Sr2PdPt3 (R-3m)

This crystal was built from SrRh2 (Fd-3m) by replacing Rh by Pt, then replacing 25% of the Pt by Pd in an ordered pattern.

Structure relaxed by r2SCAN in the program VASP. Relaxed separately: PBEsol (GPAW) and the machine-learned potential PET-OMat-S.

Computing times, on virtual CPUs of a shared Intel Xeon server
Method | k-points | One run
r2SCAN (VASP) | 8×8×8 | not given
r2SCAN (GPAW) | 8×8×8 | 2.2 min on 8 CPUs
PBEsol (GPAW) | 8×8×8 | 2 min on 2 CPUs
r2SCAN+rVV10 (VASP) | 8×8×8 | not given
PET-OMat-S | n/a | under 1 s on 1 CPU
One run is the wall time to compute the 6-atom cell from scratch, at fixed geometry with those k-points, plus any analysis of its bands, orbitals and charges, which differs between methods.

The density of states is a broadened average over interpolated bands, and can be 20% or more from the value at the Fermi level itself.

data_Sr2PdPt3
_symmetry_space_group_name_H-M 'R-3m'
_symmetry_Int_Tables_number 166
_cell_length_a 5.521
_cell_length_b 5.521
_cell_length_c 13.675
_cell_angle_alpha 90
_cell_angle_beta 90
_cell_angle_gamma 120
loop_
_atom_site_label
_atom_site_fract_x
_atom_site_fract_y
_atom_site_fract_z
Sr1 0 0 0.1242
Pd1 0 0 0.5
Pt1 0 0.5 0

Property | r2SCAN | PBEsol | PET-OMat-S
Formation energy (eV/atom) | −0.884 | −0.770 | −0.813
Volume per atom (Å³) | 20.06 | 19.54 | 20.46
Bulk modulus (GPa) | n/a | n/a | 104
Density of states within 0.4 eV of E_F (states/eV per atom) | 0.51 | 0.55 | n/a

It has no band gap in r2SCAN.

At 0 K, PET-OMat-S finds no imaginary vibration in a supercell of 48 atoms. Its r2SCAN energy of mixing from SrPt2 and SrPd2 in the Fd-3m structure is −9 meV/atom.